Computed properties of In2SnGeTe4 (P-1)

This crystal was derived from In2SnGeTe4 (P2/m) by rearranging the Ge and Sn atoms into a pattern of space group P-1.

How was it computed?
The geometry is from PBEsol (VASP, 500 eV cutoff) under symmetry constraints. Values from the machine-learned potential MACE-MPA-0 follow a separate relaxation.

Computing times, on virtual CPUs of a shared Intel Xeon server
Method | k-points | One run
PBEsol (VASP) | 6×6×4 | 9.3 min on 16 CPUs
MACE-MPA-0 | n/a | under 1 s on 1 CPU
One run is the wall time to compute the 24-atom cell from scratch, at fixed geometry with those k-points, plus any analysis of its bands, orbitals and charges, which differs between methods.

The density of states is a broadened average over interpolated bands, and can be 20% or more from the value at the Fermi level itself. The k-mesh alone can make changes of about 3% in the density of states, so its trend here is hardly resolved.

Where are the atoms?
data_In2SnGeTe4
_symmetry_space_group_name_H-M 'P-1'
_symmetry_Int_Tables_number 2
_cell_length_a 8.64
_cell_length_b 8.671
_cell_length_c 11.448
_cell_angle_alpha 79.44
_cell_angle_beta 67.85
_cell_angle_gamma 60.38
loop_
_atom_site_label
_atom_site_fract_x
_atom_site_fract_y
_atom_site_fract_z
Ge1 0.4984 0.3354 0.1717
Sn1 0.5 0 0.5
In1 0.0045 0.3325 0.156
In2 0 0 0.5
In3 0.0043 0.1662 0.8226
In4 0 0.5 0.5
Ge2 0.5 0.5 0.5
Sn2 0.5014 0.8325 0.1623
Te1 0.7489 0.0097 0.0056
Te2 0.2607 0.6542 0.3361
Te3 0.2529 0.3421 0.6633
Te4 0.7404 0.1813 0.3323
Te5 0.2601 0.5038 0.0031
Te6 0.252 0.1739 0.3277

What is known of its stability?
At 0 K, MACE-MPA-0 finds no imaginary vibration at the zone centre.

What does the calculation predict?
Property | Method and value
Formation energy (eV/atom) | PBEsol gives −0.219, MACE-MPA-0 gives −0.257
Volume per atom (Å³) | PBEsol gives 28.77, MACE-MPA-0 gives 30.45
Bulk modulus (GPa) | MACE-MPA-0 gives 39
Density of states within 0.4 eV of E_F (states/eV per atom) | PBEsol gives 0.41

It has no band gap in PBEsol, and the states at the Fermi level are mainly Te p and In s.